Relaxed structures: Nb3Co3GeSi2

The amount of Ga in Nb3Co3GeSi2 was varied, by putting it in place of one Si atom (next to 3 Co and 6 Nb) in cells of 27 and 18 atoms. In each cell the atoms and the lattice relaxed.

Nb3Co3GeSi2 (P-6), spin-polarized, relaxed in PBEsol (VASP):
{"group": "P-6", "cell": {"a": 6.165, "c": 3.643}, "sites": [["Co", "3j", 0.4285, 0.3403, 0], ["Ge", "1a", 0, 0, 0], ["Nb", "3k", 0.0855, 0.3385, 0.5], ["Si", "1c", "1/3", "2/3", 0], ["Si", "1f", "2/3", "1/3", 0.5]]}

Ga substituting for Si (next to 3 Co and 6 Nb) in Nb3Co3GeSi2 (P-6), 16.7% Ga, spin-polarized, relaxed in PBEsol (VASP):
{"group": "R3", "cell": {"a": 10.706, "c": 10.951}, "sites": [["Co", "9b", 0.1564, 0.4105, 0.0005], ["Co", "9b", 0.16, 0.4174, 0.3337], ["Co", "9b", 0.162, 0.4169, 0.6662], ["Ga", "3a", 0, 0, 0.3335], ["Ge", "9b", 0.001, 0.6689, 0.3332], ["Nb", "9b", 0.055, 0.8636, 0.8331], ["Nb", "9b", 0.0558, 0.8627, 0.1648], ["Nb", "9b", 0.0571, 0.8633, 0.5017], ["Si", "3a", 0, 0, 0], ["Si", "3a", 0, 0, 0.666], ["Si", "9b", 0.0011, 0.3334, 0.8335]]}

Ga substituting for Si (next to 3 Co and 6 Nb) in Nb3Co3GeSi2 (P-6), 25% Ga, spin-polarized, relaxed in PBEsol (VASP):
{"group": "P-6", "cell": {"a": 6.193, "c": 7.287}, "sites": [["Co", "3j", 0.0956, 0.6642, 0], ["Co", "3k", 0.0959, 0.6736, 0.5], ["Ga", "1a", 0, 0, 0], ["Ge", "1e", "2/3", "1/3", 0], ["Ge", "1f", "2/3", "1/3", 0.5], ["Nb", "6l", 0.3302, 0.0806, 0.2521], ["Si", "1b", 0, 0, 0.5], ["Si", "2h", "1/3", "2/3", 0.2508]]}
